Relaxed structures: HfTi2Si2

One point defect at a time was put into HfTi2Si2: Ti vacancy; Hf-on-Ti antisite; C interstitial. The perfect cell has 30 atoms. Its lattice was held, and the atoms relaxed.

HfTi2Si2 (P4/mbm), relaxed in r2SCAN:
{"group": "P4/mbm", "cell": {"a": 6.887, "c": 3.374}, "sites": [["Hf", "2a", 0, 0, 0], ["Si", "4g", 0.1236, 0.3764, 0], ["Ti", "4h", 0.172, 0.672, 0.5]]}

HfTi2Si2 (P4/mbm), relaxed in PBEsol:
{"group": "P4/mbm", "cell": {"a": 6.857, "c": 3.335}, "sites": [["Hf", "2a", 0, 0, 0], ["Si", "4g", 0.1239, 0.3761, 0], ["Ti", "4h", 0.1722, 0.6722, 0.5]]}

A neutral Ti vacancy in HfTi2Si2 (P4/mbm), 30-atom cell, relaxed in r2SCAN:
{"group": "Amm2", "cell": {"a": 10.121, "b": 9.74, "c": 9.74}, "sites": [["Hf", "4e", 0.5, 0.2499, 0.2507], ["Hf", "8f", 0.1656, 0.2495, 0.75], ["Si", "2b", 0.5, 0, 0.1233], ["Si", "2b", 0.5, 0, 0.876], ["Si", "4c", 0.1579, 0, 0.873], ["Si", "4c", 0.1702, 0, 0.1222], ["Si", "4e", 0.5, 0.1236, 0.5024], ["Si", "8f", 0.1627, 0.123, 0.5012], ["Ti", "2a", 0, 0, 0.3201], ["Ti", "4c", 0.3315, 0, 0.6721], ["Ti", "4c", 0.3332, 0, 0.3296], ["Ti", "4d", 0, 0.1709, 0.0031], ["Ti", "8f", 0.3319, 0.173, 0.9993]]}

A neutral Ti vacancy in HfTi2Si2 (P4/mbm), 30-atom cell, relaxed in PBEsol:
{"group": "Amm2", "cell": {"a": 10.004, "b": 9.697, "c": 9.697}, "sites": [["Hf", "4e", 0.5, 0.2497, 0.2508], ["Hf", "8f", 0.1651, 0.2499, 0.7502], ["Si", "2b", 0.5, 0, 0.1237], ["Si", "2b", 0.5, 0, 0.8759], ["Si", "4c", 0.1552, 0, 0.8713], ["Si", "4c", 0.1708, 0, 0.122], ["Si", "4e", 0.5, 0.1239, 0.5025], ["Si", "8f", 0.1618, 0.123, 0.5017], ["Ti", "2a", 0, 0, 0.3189], ["Ti", "4c", 0.3311, 0, 0.6727], ["Ti", "4c", 0.3331, 0, 0.3299], ["Ti", "4d", 0, 0.1709, 0.0038], ["Ti", "8f", 0.3317, 0.1735, 0.9988]]}

A neutral Hf-on-Ti antisite in HfTi2Si2 (P4/mbm), 30-atom cell, relaxed in r2SCAN:
{"group": "Amm2", "cell": {"a": 10.121, "b": 9.74, "c": 9.74}, "sites": [["Hf", "2a", 0, 0, 0.6742], ["Hf", "4e", 0.5, 0.2499, 0.75], ["Hf", "8f", 0.169, 0.2495, 0.2498], ["Si", "2b", 0.5, 0, 0.1237], ["Si", "2b", 0.5, 0, 0.8765], ["Si", "4c", 0.1661, 0, 0.1244], ["Si", "4c", 0.1721, 0, 0.8795], ["Si", "4e", 0.5, 0.1235, 0.4997], ["Si", "8f", 0.17, 0.1246, 0.4979], ["Ti", "2a", 0, 0, 0.3289], ["Ti", "4c", 0.3345, 0, 0.3269], ["Ti", "4c", 0.3347, 0, 0.6717], ["Ti", "4d", 0, 0.1723, 0.9994], ["Ti", "8f", 0.335, 0.1719, 0.0008]]}

A neutral Hf-on-Ti antisite in HfTi2Si2 (P4/mbm), 30-atom cell, relaxed in PBEsol:
{"group": "Amm2", "cell": {"a": 10.004, "b": 9.697, "c": 9.697}, "sites": [["Hf", "2a", 0, 0, 0.6744], ["Hf", "4e", 0.5, 0.2499, 0.75], ["Hf", "8f", 0.169, 0.2497, 0.2497], ["Si", "2b", 0.5, 0, 0.1241], ["Si", "2b", 0.5, 0, 0.8762], ["Si", "4c", 0.166, 0, 0.1249], ["Si", "4c", 0.1725, 0, 0.8793], ["Si", "4e", 0.5, 0.1238, 0.4996], ["Si", "8f", 0.1701, 0.1249, 0.4977], ["Ti", "2a", 0, 0, 0.3288], ["Ti", "4c", 0.3345, 0, 0.3267], ["Ti", "4c", 0.3348, 0, 0.6718], ["Ti", "4d", 0, 0.1724, 0.9993], ["Ti", "8f", 0.335, 0.1721, 0.0009]]}

A neutral C interstitial in HfTi2Si2 (P4/mbm), 30-atom cell, relaxed in r2SCAN:
31
Lattice="6.8872 0 0 0 6.8872 0 0 0 10.1214" pbc="T T T"
Si 0.893 2.582 0.023
Hf 3.446 3.438 0.044
Ti 2.31 1.019 1.687
Ti 5.727 2.241 1.687
C 1.922 2.995 1.687
Ti 1.133 4.816 1.687
Ti 4.653 5.751 1.687
Hf 3.446 3.438 3.33
Hf 0.012 0.016 3.42
Si 4.32 0.854 3.394
Si 0.893 2.582 3.35
Si 6.041 4.309 3.382
Si 2.619 6.017 3.44
Ti 2.287 1.199 5.066
Ti 5.715 2.273 5.071
Ti 1.19 4.621 5.071
Ti 4.649 5.707 5.077
Hf 0.02 0.01 6.748
Si 4.319 0.86 6.748
Si 0.88 2.603 6.748
Hf 3.468 3.45 6.748
Si 6.055 4.306 6.748
Si 2.609 6.035 6.748
Ti 2.287 1.199 8.429
Ti 5.715 2.273 8.424
Ti 1.19 4.621 8.424
Ti 4.649 5.707 8.418
Hf 0.012 0.016 10.075
Si 4.32 0.854 10.101
Si 6.041 4.309 10.113
Si 2.619 6.017 10.055

A neutral C interstitial in HfTi2Si2 (P4/mbm), 30-atom cell, relaxed in PBEsol:
31
Lattice="6.8567 0 0 0 6.8567 0 0 0 10.0037" pbc="T T T"
Si 0.89 2.569 0.021
Hf 3.432 3.425 0.037
Ti 2.296 1.015 1.667
Ti 5.697 2.228 1.667
C 1.938 2.988 1.667
Ti 1.126 4.797 1.667
Ti 4.633 5.724 1.667
Si 0.89 2.569 3.314
Hf 3.432 3.425 3.297
Si 6.011 4.292 3.343
Hf 0.011 0.016 3.377
Si 4.301 0.853 3.359
Si 2.604 5.989 3.403
Ti 2.274 1.196 5.01
Ti 5.691 2.26 5.01
Ti 1.186 4.602 5.016
Ti 4.631 5.681 5.02
Hf 0.019 0.007 6.669
Si 4.302 0.858 6.669
Si 0.875 2.586 6.669
Hf 3.451 3.432 6.669
Si 6.023 4.286 6.669
Si 2.597 6.005 6.669
Ti 2.274 1.196 8.328
Ti 5.691 2.26 8.328
Ti 1.186 4.602 8.322
Ti 4.631 5.681 8.318
Si 2.604 5.989 9.936
Hf 0.011 0.016 9.961
Si 4.301 0.853 9.98
Si 6.011 4.292 9.995
